Relaxed structures: ScPdNi4

A uniaxial stress strained ScPdNi4 along [110]. Positive strain is tensile. The atoms and the rest of the lattice relaxed, so that the only stress is the imposed one.

ScPdNi4 (F-43m), relaxed in SG4 (VASP):
{"group": "F-43m", "cell": {"a": 6.684}, "sites": [["Ni", "16e", 0.1246, 0.1246, 0.6246], ["Pd", "4c", 0.25, 0.25, 0.25], ["Sc", "4a", 0, 0, 0]]}

ScPdNi4 (F-43m), relaxed in LDA (SIESTA):
{"group": "F-43m", "cell": {"a": 6.598}, "sites": [["Ni", "16e", 0.1246, 0.1246, 0.3754], ["Pd", "4d", 0.25, 0.25, 0.75], ["Sc", "4a", 0, 0, 0]]}

ScPdNi4 (F-43m), -3% uniaxial strain along [110], relaxed in r2SCAN (our DFT code):
{"group": "Imm2", "cell": {"a": 4.6, "b": 4.78, "c": 6.776}, "sites": [["Ni", "4c", 0.2492, 0, 0.6246], ["Ni", "4d", 0, 0.2484, 0.3754], ["Pd", "2b", 0, 0.5, 0.7495], ["Sc", "2a", 0, 0, 0.0005]]}

ScPdNi4 (F-43m), -3% uniaxial strain along [110], relaxed in PBEsol (our DFT code):
{"group": "Imm2", "cell": {"a": 4.579, "b": 4.757, "c": 6.747}, "sites": [["Ni", "4c", 0.2493, 0, 0.6247], ["Ni", "4d", 0, 0.2486, 0.3752], ["Pd", "2b", 0, 0.5, 0.7495], ["Sc", "2a", 0, 0, 0.0006]]}

ScPdNi4 (F-43m), -3% uniaxial strain along [110], relaxed in SG4 (VASP):
{"group": "Imm2", "cell": {"a": 4.584, "b": 4.762, "c": 6.754}, "sites": [["Ni", "4c", 0.2493, 0, 0.6247], ["Ni", "4d", 0, 0.2486, 0.3752], ["Pd", "2b", 0, 0.5, 0.7496], ["Sc", "2a", 0, 0, 0.0006]]}

ScPdNi4 (F-43m), -3% uniaxial strain along [110], relaxed in HSE06 (our DFT code):
{"group": "Imm2", "cell": {"a": 4.607, "b": 4.789, "c": 6.792}, "sites": [["Ni", "4c", 0.2487, 0, 0.6242], ["Ni", "4d", 0, 0.2482, 0.3754], ["Pd", "2b", 0, 0.5, 0.7501], ["Sc", "2a", 0, 0, 0.0008]]}

ScPdNi4 (F-43m), -3% uniaxial strain along [110], relaxed in LDA (SIESTA):
{"group": "Imm2", "cell": {"a": 4.526, "b": 4.699, "c": 6.672}, "sites": [["Ni", "4c", 0.2495, 0, 0.6248], ["Ni", "4d", 0, 0.249, 0.3754], ["Pd", "2b", 0, 0.5, 0.7495], ["Sc", "2a", 0, 0, 0.0002]]}

ScPdNi4 (F-43m), -1.5% uniaxial strain along [110], relaxed in r2SCAN (our DFT code):
{"group": "Imm2", "cell": {"a": 4.671, "b": 4.76, "c": 6.74}, "sites": [["Ni", "4c", 0.249, 0, 0.6245], ["Ni", "4d", 0, 0.2487, 0.3754], ["Pd", "2b", 0, 0.5, 0.7498], ["Sc", "2a", 0, 0, 0.0003]]}

ScPdNi4 (F-43m), -1.5% uniaxial strain along [110], relaxed in PBEsol (our DFT code):
{"group": "Imm2", "cell": {"a": 4.65, "b": 4.738, "c": 6.711}, "sites": [["Ni", "4c", 0.2493, 0, 0.6246], ["Ni", "4d", 0, 0.2489, 0.3753], ["Pd", "2b", 0, 0.5, 0.7498], ["Sc", "2a", 0, 0, 0.0003]]}

ScPdNi4 (F-43m), -1.5% uniaxial strain along [110], relaxed in SG4 (VASP):
{"group": "Imm2", "cell": {"a": 4.655, "b": 4.743, "c": 6.718}, "sites": [["Ni", "4c", 0.2492, 0, 0.6246], ["Ni", "4d", 0, 0.2489, 0.3753], ["Pd", "2b", 0, 0.5, 0.7498], ["Sc", "2a", 0, 0, 0.0003]]}

ScPdNi4 (F-43m), -1.5% uniaxial strain along [110], relaxed in HSE06 (our DFT code):
{"group": "Imm2", "cell": {"a": 4.679, "b": 4.769, "c": 6.754}, "sites": [["Ni", "4c", 0.2487, 0, 0.3758], ["Ni", "4d", 0, 0.2484, 0.6245], ["Pd", "2b", 0, 0.5, 0.2499], ["Sc", "2a", 0, 0, 0.9996]]}

ScPdNi4 (F-43m), -1.5% uniaxial strain along [110], relaxed in LDA (SIESTA):
{"group": "Imm2", "cell": {"a": 4.596, "b": 4.682, "c": 6.635}, "sites": [["Ni", "4c", 0.2494, 0, 0.6247], ["Ni", "4d", 0, 0.2491, 0.3754], ["Pd", "2b", 0, 0.5, 0.7498], ["Sc", "2a", 0, 0, 0.0001]]}

ScPdNi4 (F-43m), +1.5% uniaxial strain along [110], relaxed in r2SCAN (our DFT code):
{"group": "Imm2", "cell": {"a": 4.725, "b": 4.813, "c": 6.672}, "sites": [["Ni", "4c", 0.2492, 0, 0.3756], ["Ni", "4d", 0, 0.2488, 0.6244], ["Pd", "2b", 0, 0.5, 0.2502], ["Sc", "2a", 0, 0, 0.9998]]}

ScPdNi4 (F-43m), +1.5% uniaxial strain along [110], relaxed in PBEsol (our DFT code):
{"group": "Imm2", "cell": {"a": 4.704, "b": 4.792, "c": 6.642}, "sites": [["Ni", "4c", 0.2494, 0, 0.3755], ["Ni", "4d", 0, 0.2491, 0.6245], ["Pd", "2b", 0, 0.5, 0.2502], ["Sc", "2a", 0, 0, 0.9997]]}

ScPdNi4 (F-43m), +1.5% uniaxial strain along [110], relaxed in SG4 (VASP):
{"group": "Imm2", "cell": {"a": 4.71, "b": 4.797, "c": 6.65}, "sites": [["Ni", "4c", 0.2494, 0, 0.3756], ["Ni", "4d", 0, 0.249, 0.6245], ["Pd", "2b", 0, 0.5, 0.2501], ["Sc", "2a", 0, 0, 0.9997]]}

ScPdNi4 (F-43m), +1.5% uniaxial strain along [110], relaxed in HSE06 (our DFT code):
{"group": "Imm2", "cell": {"a": 4.732, "b": 4.821, "c": 6.683}, "sites": [["Ni", "4c", 0.2487, 0, 0.6242], ["Ni", "4d", 0, 0.2485, 0.3757], ["Pd", "2b", 0, 0.5, 0.75], ["Sc", "2a", 0, 0, 0.0003]]}

ScPdNi4 (F-43m), +1.5% uniaxial strain along [110], relaxed in LDA (SIESTA):
{"group": "Imm2", "cell": {"a": 4.649, "b": 4.736, "c": 6.563}, "sites": [["Ni", "4c", 0.2495, 0, 0.3754], ["Ni", "4d", 0, 0.2492, 0.6246], ["Pd", "2b", 0, 0.5, 0.2501], ["Sc", "2a", 0, 0, 0.9999]]}

ScPdNi4 (F-43m), +3% uniaxial strain along [110], relaxed in r2SCAN (our DFT code):
{"group": "Imm2", "cell": {"a": 4.709, "b": 4.884, "c": 6.64}, "sites": [["Ni", "4c", 0.2495, 0, 0.6243], ["Ni", "4d", 0, 0.2487, 0.3756], ["Pd", "2b", 0, 0.5, 0.7497], ["Sc", "2a", 0, 0, 0.0005]]}

ScPdNi4 (F-43m), +3% uniaxial strain along [110], relaxed in PBEsol (our DFT code):
{"group": "Imm2", "cell": {"a": 4.689, "b": 4.862, "c": 6.609}, "sites": [["Ni", "4c", 0.2497, 0, 0.3756], ["Ni", "4d", 0, 0.249, 0.6245], ["Pd", "2b", 0, 0.5, 0.2503], ["Sc", "2a", 0, 0, 0.9995]]}

ScPdNi4 (F-43m), +3% uniaxial strain along [110], relaxed in SG4 (VASP):
{"group": "Imm2", "cell": {"a": 4.695, "b": 4.868, "c": 6.617}, "sites": [["Ni", "4c", 0.2497, 0, 0.6243], ["Ni", "4d", 0, 0.249, 0.3755], ["Pd", "2b", 0, 0.5, 0.7498], ["Sc", "2a", 0, 0, 0.0005]]}

ScPdNi4 (F-43m), +3% uniaxial strain along [110], relaxed in HSE06 (our DFT code):
{"group": "Imm2", "cell": {"a": 4.715, "b": 4.892, "c": 6.65}, "sites": [["Ni", "4c", 0.2489, 0, 0.6241], ["Ni", "4d", 0, 0.2484, 0.3756], ["Pd", "2b", 0, 0.5, 0.75], ["Sc", "2a", 0, 0, 0.0005]]}

ScPdNi4 (F-43m), +3% uniaxial strain along [110], relaxed in LDA (SIESTA):
{"group": "Imm2", "cell": {"a": 4.634, "b": 4.806, "c": 6.528}, "sites": [["Ni", "4c", 0.2497, 0, 0.6246], ["Ni", "4d", 0, 0.2491, 0.3755], ["Pd", "2b", 0, 0.5, 0.7497], ["Sc", "2a", 0, 0, 0.0002]]}

ScPdNi4 (F-43m), +3% uniaxial strain along [110], other dimensions held, relaxed in r2SCAN (our DFT code):
{"group": "Imm2", "cell": {"a": 4.742, "b": 4.884, "c": 6.706}, "sites": [["Ni", "4c", 0.2494, 0, 0.6243], ["Ni", "4d", 0, 0.2488, 0.3756], ["Pd", "2b", 0, 0.5, 0.7498], ["Sc", "2a", 0, 0, 0.0004]]}

ScPdNi4 (F-43m), +3% uniaxial strain along [110], other dimensions held, relaxed in PBEsol (our DFT code):
{"group": "Imm2", "cell": {"a": 4.721, "b": 4.862, "c": 6.676}, "sites": [["Ni", "4c", 0.2496, 0, 0.6244], ["Ni", "4d", 0, 0.249, 0.3755], ["Pd", "2b", 0, 0.5, 0.7498], ["Sc", "2a", 0, 0, 0.0004]]}

ScPdNi4 (F-43m), +3% uniaxial strain along [110], other dimensions held, relaxed in SG4 (VASP):
{"group": "Imm2", "cell": {"a": 4.726, "b": 4.868, "c": 6.684}, "sites": [["Ni", "4c", 0.2496, 0, 0.6244], ["Ni", "4d", 0, 0.249, 0.3755], ["Pd", "2b", 0, 0.5, 0.7499], ["Sc", "2a", 0, 0, 0.0004]]}

ScPdNi4 (F-43m), +3% uniaxial strain along [110], other dimensions held, relaxed in HSE06 (our DFT code):
{"group": "Imm2", "cell": {"a": 4.75, "b": 4.892, "c": 6.717}, "sites": [["Ni", "4c", 0.2488, 0, 0.6241], ["Ni", "4d", 0, 0.2484, 0.3756], ["Pd", "2b", 0, 0.5, 0.7501], ["Sc", "2a", 0, 0, 0.0005]]}

ScPdNi4 (F-43m), +3% uniaxial strain along [110], other dimensions held, relaxed in LDA (SIESTA):
{"group": "Imm2", "cell": {"a": 4.666, "b": 4.806, "c": 6.598}, "sites": [["Ni", "4c", 0.2497, 0, 0.6246], ["Ni", "4d", 0, 0.2492, 0.3754], ["Pd", "2b", 0, 0.5, 0.7498], ["Sc", "2a", 0, 0, 0.0003]]}
